Crystal record: ZrTiW12 (Cmmm)

This crystal was derived from TiW6 (Fmmm; itself made from W by substitution) by replacing 50% of the Ti by Zr in an ordered pattern.

Method
We optimised the atoms and lattice with plane-wave r2SCAN in VASP, keeping the symmetry. We then ran TPSS (VASP) and PW91 (Quantum ESPRESSO) on the result. For comparison we relaxed it with the machine-learned potential MACE-MPA-0.

Computing times, on virtual CPUs of a shared server
Method | k-points | One run
r2SCAN (VASP) | 9×6×6 | not given
r2SCAN (GPAW) | 9×6×6 | 41 min on 8 CPUs
PW91 (Quantum ESPRESSO) | 9×6×6 | not given
TPSS (VASP) | 9×6×6 | not given
MACE-MPA-0 | n/a | under 1 s on 1 CPU
One run is the wall time to compute the 14-atom cell from scratch, at fixed geometry with those k-points, plus any analysis of its bands, orbitals and charges, which differs between methods.

The density of states is a broadened average over interpolated bands, and can be 20% or more from the value at the Fermi level itself.

Structure
The crystal is orthorhombic (Cmmm). Its primitive cell in POSCAR format:
ZrTiW12
1.0
1.8284 2.5979 0
3.7043 -2.6072 0
1.8522 -1.3036 -15.8679
Zr Ti W
1 1 12
Direct
0 0 0
0.5 0.5 0
0 0.8554 0.2892
0.5 0.3554 0.2891
0.5 0.9247 0.1505
0 0.4254 0.1493
0 0.5746 0.8507
0.5 0.0753 0.8495
0.5 0.6446 0.7109
0 0.1446 0.7108
0 0.7148 0.5704
0.5 0.2149 0.5703
0.5 0.7851 0.4297
0 0.2852 0.4296

Properties
Property | Method and value
Formation energy (eV/atom) | r2SCAN gives 0.028, MACE-MPA-0 gives 0.010
Volume per atom (Å³) | r2SCAN gives 16.31, MACE-MPA-0 gives 16.41
Bulk modulus (GPa) | MACE-MPA-0 gives 292
Density of states within 0.4 eV of E_F (states/eV per atom) | r2SCAN gives 0.54, TPSS gives 0.59, PW91 gives 0.59

It has no band gap in r2SCAN. The tight-binding model GFN1-xTB has no result, as it failed a test of convergence.

Stability
At 0 K, MACE-MPA-0 finds no imaginary vibration in a supercell of 56 atoms. In r2SCAN it is unstable against its elements.